Relaxed structures: HfTiO4

One point defect at a time was put into HfTiO4: Ti vacancy; Hf vacancy. The perfect cell has 24 atoms. Its lattice was held, and the atoms relaxed.

A neutral Ti vacancy in HfTiO4 (P21/m), 24-atom cell, relaxed in PBEsol (Quantum ESPRESSO):
23
Lattice="3.3469 -5.6188 -0.0009 -3.3469 -5.6188 -0.0009 0 3.1547 -6.7521" pbc="T T T"
O 0.837 -2.987 -6.027
O -2.51 -2.919 -5.979
O -0.537 -5.272 -5.785
O -1.136 0.347 -5.784
Hf -0.809 -7.293 -5.356
Hf -0.864 -1.674 -5.356
Ti 0.837 -4.642 -4.722
O 0.837 -0.964 -4.431
O 0.837 -6.644 -4.25
O -0.559 -3.218 -3.963
O 2.232 -3.218 -3.963
O -2.51 -4.828 -2.766
O 0.837 -4.714 -2.694
O -2.51 -3.54 -2.143
Ti -0.616 -3.444 -2.137
Ti 2.289 -3.444 -2.137
O -0.722 -7.181 -1.922
O -0.952 -1.562 -1.921
Hf 0.837 -6.147 -1.273
Hf -2.51 -6.345 -1.164
O 0.837 -2.828 -1.094
O -0.858 -4.886 -0.757
O 2.532 -4.886 -0.757

A neutral Hf vacancy in HfTiO4 (P21/m), 24-atom cell, relaxed in PBEsol (Quantum ESPRESSO):
23
Lattice="3.3469 -5.6188 -0.0009 -3.3469 -5.6188 -0.0009 0 3.1547 -6.7521" pbc="T T T"
O -2.343 -3.24 -5.962
O 0.678 -3.236 -6.022
O -1.038 -5.879 -5.575
Hf -0.841 -1.888 -5.465
O -0.892 0.147 -5.116
O 0.232 -6.11 -4.977
O 1.226 -0.815 -4.803
Ti -2.614 -4.552 -4.536
Ti 1.018 -4.351 -4.524
O -0.779 -3.363 -4.028
O 2.574 -3.433 -3.835
O -2.249 -4.792 -2.754
O 0.748 -4.672 -2.674
O -0.837 -1.418 -2.397
O -0.859 -7.051 -2.138
Ti -0.879 -3.379 -2.063
Ti 2.388 -3.404 -1.914
Hf -2.549 -6.286 -1.279
Hf 0.861 -6.308 -1.334
O 0.867 -8.444 -1.202
O 0.739 -2.788 -1.097
O 2.531 -4.994 -0.896
O -0.839 -4.911 -0.689
